Relaxed structures: YIrAl

In YIrAl, every Ir atom was replaced by Ru, Pd or Pt. Each began in the structure of YIrAl, and the atoms and the lattice relaxed within its symmetry.

YIrAl (P-62m), relaxed in WC (GPAW):
{"group": "P-62m", "cell": {"a": 6.985, "c": 3.998}, "sites": [["Al", "3g", 0, 0.7583, 0.5], ["Ir", "1a", 0, 0, 0], ["Ir", "2d", "1/3", "2/3", 0.5], ["Y", "3f", 0, 0.4143, 0]]}

YIrAl (P-62m), relaxed in r2SCAN (our DFT code):
{"group": "P-62m", "cell": {"a": 6.955, "c": 4.098}, "sites": [["Al", "3g", 0, 0.7631, 0.5], ["Ir", "1a", 0, 0, 0], ["Ir", "2d", "1/3", "2/3", 0.5], ["Y", "3f", 0, 0.4149, 0]]}

YIrAl (P-62m), relaxed in TM (VASP):
{"group": "P-62m", "cell": {"a": 6.912, "c": 4.088}, "sites": [["Al", "3g", 0, 0.7623, 0.5], ["Ir", "1a", 0, 0, 0], ["Ir", "2d", "1/3", "2/3", 0.5], ["Y", "3f", 0, 0.4156, 0]]}

YIrAl (P-62m), relaxed in HSE06 (our DFT code):
{"group": "P-62m", "cell": {"a": 6.998, "c": 4.034}, "sites": [["Al", "3g", 0, 0.7612, 0.5], ["Ir", "1a", 0, 0, 0], ["Ir", "2d", "1/3", "2/3", 0.5], ["Y", "3f", 0, 0.4138, 0]]}

YIrAl (P-62m), relaxed in HSEsol (our DFT code):
{"group": "P-62m", "cell": {"a": 7.003, "c": 3.943}, "sites": [["Al", "3g", 0, 0.7591, 0.5], ["Ir", "1a", 0, 0, 0], ["Ir", "2d", "1/3", "2/3", 0.5], ["Y", "3f", 0, 0.4144, 0]]}

YIrAl (P-62m), relaxed in vdW-DF-C09 (SIESTA):
{"group": "P-62m", "cell": {"a": 6.98, "c": 4.019}, "sites": [["Al", "3g", 0, 0.7579, 0.5], ["Ir", "1a", 0, 0, 0], ["Ir", "2d", "1/3", "2/3", 0.5], ["Y", "3f", 0, 0.4148, 0]]}

YRuAl (P-62m), relaxed in WC (GPAW):
{"group": "P-62m", "cell": {"a": 6.866, "c": 4.075}, "sites": [["Al", "3g", 0, 0.7593, 0.5], ["Ru", "1a", 0, 0, 0], ["Ru", "2d", "1/3", "2/3", 0.5], ["Y", "3f", 0, 0.4169, 0]]}

YRuAl (P-62m), relaxed in r2SCAN (our DFT code):
{"group": "P-62m", "cell": {"a": 6.887, "c": 4.124}, "sites": [["Al", "3g", 0, 0.7618, 0.5], ["Ru", "1a", 0, 0, 0], ["Ru", "2d", "1/3", "2/3", 0.5], ["Y", "3f", 0, 0.4174, 0]]}

YRuAl (P-62m), relaxed in TM (VASP):
{"group": "P-62m", "cell": {"a": 6.86, "c": 4.111}, "sites": [["Al", "3g", 0, 0.7615, 0.5], ["Ru", "1a", 0, 0, 0], ["Ru", "2d", "1/3", "2/3", 0.5], ["Y", "3f", 0, 0.4185, 0]]}

YRuAl (P-62m), relaxed in HSE06 (our DFT code):
{"group": "P-62m", "cell": {"a": 6.878, "c": 4.104}, "sites": [["Al", "3g", 0, 0.761, 0.5], ["Ru", "1a", 0, 0, 0], ["Ru", "2d", "1/3", "2/3", 0.5], ["Y", "3f", 0, 0.4164, 0]]}

YRuAl (P-62m), relaxed in HSEsol (our DFT code):
{"group": "P-62m", "cell": {"a": 6.826, "c": 4.071}, "sites": [["Al", "3g", 0, 0.7608, 0.5], ["Ru", "1a", 0, 0, 0], ["Ru", "2d", "1/3", "2/3", 0.5], ["Y", "3f", 0, 0.4169, 0]]}

YPdAl (P-62m), relaxed in WC (GPAW):
{"group": "P-62m", "cell": {"a": 7.077, "c": 4.032}, "sites": [["Al", "3g", 0, 0.7618, 0.5], ["Pd", "1a", 0, 0, 0], ["Pd", "2d", "1/3", "2/3", 0.5], ["Y", "3f", 0, 0.4164, 0]]}

YPdAl (P-62m), relaxed in r2SCAN (our DFT code):
{"group": "P-62m", "cell": {"a": 7.142, "c": 4.044}, "sites": [["Al", "3g", 0, 0.765, 0.5], ["Pd", "1a", 0, 0, 0], ["Pd", "2d", "1/3", "2/3", 0.5], ["Y", "3f", 0, 0.417, 0]]}

YPdAl (P-62m), relaxed in TM (VASP):
{"group": "P-62m", "cell": {"a": 7.088, "c": 4.043}, "sites": [["Al", "3g", 0, 0.7633, 0.5], ["Pd", "1a", 0, 0, 0], ["Pd", "2d", "1/3", "2/3", 0.5], ["Y", "3f", 0, 0.4168, 0]]}

YPdAl (P-62m), relaxed in HSE06 (our DFT code):
{"group": "P-62m", "cell": {"a": 7.166, "c": 4.028}, "sites": [["Al", "3g", 0, 0.7646, 0.5], ["Pd", "1a", 0, 0, 0], ["Pd", "2d", "1/3", "2/3", 0.5], ["Y", "3f", 0, 0.4167, 0]]}

YPdAl (P-62m), relaxed in HSEsol (our DFT code):
{"group": "P-62m", "cell": {"a": 7.098, "c": 4.0}, "sites": [["Al", "3g", 0, 0.764, 0.5], ["Pd", "1a", 0, 0, 0], ["Pd", "2d", "1/3", "2/3", 0.5], ["Y", "3f", 0, 0.4172, 0]]}

YPtAl (P-62m), relaxed in PBEsol (our DFT code) (doubtful):
{"group": "P-62m", "cell": {"a": 6.992, "c": 4.086}, "sites": [["Al", "3g", 0, 0.7617, 0.5], ["Pt", "1a", 0, 0, 0], ["Pt", "2d", "1/3", "2/3", 0.5], ["Y", "3f", 0, 0.4162, 0]]}

YPtAl (P-62m), relaxed in WC (GPAW):
{"group": "P-62m", "cell": {"a": 7.024, "c": 4.071}, "sites": [["Al", "3g", 0, 0.7607, 0.5], ["Pt", "1a", 0, 0, 0], ["Pt", "2d", "1/3", "2/3", 0.5], ["Y", "3f", 0, 0.4155, 0]]}

YPtAl (P-62m), relaxed in TM (VASP):
{"group": "P-62m", "cell": {"a": 6.988, "c": 4.113}, "sites": [["Al", "3g", 0, 0.7633, 0.5], ["Pt", "1a", 0, 0, 0], ["Pt", "2d", "1/3", "2/3", 0.5], ["Y", "3f", 0, 0.4168, 0]]}

YPtAl (P-62m), relaxed in HSE06 (our DFT code):
{"group": "P-62m", "cell": {"a": 7.026, "c": 4.13}, "sites": [["Al", "3g", 0, 0.7643, 0.5], ["Pt", "1a", 0, 0, 0], ["Pt", "2d", "1/3", "2/3", 0.5], ["Y", "3f", 0, 0.4161, 0]]}

YPtAl (P-62m), relaxed in HSEsol (our DFT code):
{"group": "P-62m", "cell": {"a": 6.972, "c": 4.1}, "sites": [["Al", "3g", 0, 0.7639, 0.5], ["Pt", "1a", 0, 0, 0], ["Pt", "2d", "1/3", "2/3", 0.5], ["Y", "3f", 0, 0.4166, 0]]}

YPtAl (P-62m), relaxed in vdW-DF-C09 (SIESTA):
{"group": "P-62m", "cell": {"a": 7.05, "c": 4.061}, "sites": [["Al", "3g", 0, 0.7592, 0.5], ["Pt", "1a", 0, 0, 0], ["Pt", "2d", "1/3", "2/3", 0.5], ["Y", "3f", 0, 0.4153, 0]]}
